Relaxed structures: PdNiSi2

Films of PdNiSi2 with (100) faces were cut to different thicknesses. Each has the bulk's composition, and bare surfaces. Indices refer to the conventional cell of the ordered crystal (Pmn21). The in-plane lattice was held at the bulk's, and all atoms relaxed.

PdNiSi2 (Pmn21), relaxed in PBE (VASP):
{"group": "Pmn2_1", "cell": {"a": 3.408, "b": 5.435, "c": 5.921}, "sites": [["Ni", "2a", 0, 0.2548, 0.6937], ["Pd", "2a", 0, 0.7598, 0.8143], ["Si", "2a", 0, 0.4309, 0.0736], ["Si", "2a", 0, 0.9185, 0.4185]]}

The (100) surface of PdNiSi2 (Pmn21), 3.4 Å film, relaxed in PBE (VASP):
8
Lattice="5.4355 0 0 0 5.9209 0 0 0 14.7045" pbc="T T F"
Pd 4.2 4.026 6.401
Si 5.2 0.341 6.502
Ni 1.316 4.692 6.819
Si 2.349 2.783 7.133
Si 3.087 5.744 7.571
Ni 4.119 1.732 7.885
Si 0.235 3.301 8.203
Pd 1.235 1.065 8.304

The (100) surface of PdNiSi2 (Pmn21), 5.1 Å film, relaxed in PBE (VASP):
12
Lattice="5.4355 0 0 0 5.9209 0 0 0 16.409" pbc="T T F"
Pd 4.173 4.067 6.485
Si 2.272 2.708 6.643
Si 5.058 0.367 6.665
Ni 1.388 4.77 6.854
Pd 1.37 1.126 8.205
Ni 4.029 1.782 8.205
Si 0.269 3.36 8.205
Si 3.142 5.433 8.205
Ni 1.388 4.77 9.555
Si 5.058 0.367 9.744
Si 2.272 2.708 9.766
Pd 4.173 4.067 9.924

The (100) surface of PdNiSi2 (Pmn21), 6.8 Å film, relaxed in PBE (VASP):
16
Lattice="5.4355 0 0 0 5.9209 0 0 0 18.1136" pbc="T T F"
Pd 4.186 4.058 6.548
Si 5.041 0.405 6.612
Si 2.294 2.681 6.64
Ni 1.382 4.77 6.807
Si 3.115 5.478 8.134
Pd 1.348 1.119 8.218
Ni 4.055 1.783 8.23
Si 0.358 3.389 8.227
Si 5.078 0.429 9.887
Pd 4.087 4.079 9.896
Ni 1.381 4.743 9.884
Si 2.32 2.517 9.979
Ni 4.054 1.81 11.306
Si 0.394 3.366 11.502
Si 3.142 5.642 11.473
Pd 1.25 1.097 11.566
